Monoclinic RbLi3In4H4 from first principles

RbLi3In4H4 was modelled from KGaH (R-3m) by replacing 25% of the K by Rb in an ordered pattern, then replacing K by Li, then replacing Ga by In.

We optimised the atoms and lattice with plane-wave PBEsol in VASP, keeping the symmetry. We then ran the hybrid HSE06 (VASP) and AK13 (VASP) on the result.

Computing times, on virtual CPUs of a shared Intel Xeon server
Method | k-points | One run
PBEsol (VASP) | 6×4×3 | 4.2 min on 1 CPU
AK13 (VASP) | 6×4×3 | 16 min on 1 CPU
HSE06 (VASP) | 3×2×2 | 84 s on 8 CPUs
One run is the wall time to compute the 12-atom cell from scratch, at fixed geometry with those k-points, plus any analysis of its bands, orbitals and charges, which differs between methods.

A machine-learned potential finds that this structure, once disturbed, distorts and gains at least 15 meV per atom. AK13 is Armiento and Kümmel's GGA for exchange, whose potential mimics the derivative discontinuity, with no correlation.

The crystal is monoclinic (Pm). Its primitive cell in extended XYZ format, in Å:
12
Lattice="-4.8626 0 0 0 -2.0006 7.0235 0 7.9294 0.6666" pbc="T T T"
H -2.431 5.671 5.13
H 0 0.228 5.397
H 0 5.691 1.987
H -2.431 0.329 2.36
Rb -2.431 4.358 2.769
Li 0 -0.347 1.345
Li 0 6.27 6.07
Li -2.431 1.727 6.333
In -2.431 4.738 6.695
In 0 2.488 0.23
In 0 3.333 7.112
In -2.431 1.086 0.713

Property | Method and value
Band gap (eV) | PBEsol gives 0.18, HSE06 gives 0.56, AK13 gives 0.42
Formation energy (eV/atom) | PBEsol gives −0.085
Volume per atom (Å³) | PBEsol gives 23.11

The PBEsol gap is so narrow that the bands may be crossed or inverted. r2SCAN in the program GPAW has no result, as its relaxation didn't settle in 14 steps. The hybrid ωB97X in the program VASP has no result, as it failed a test of convergence.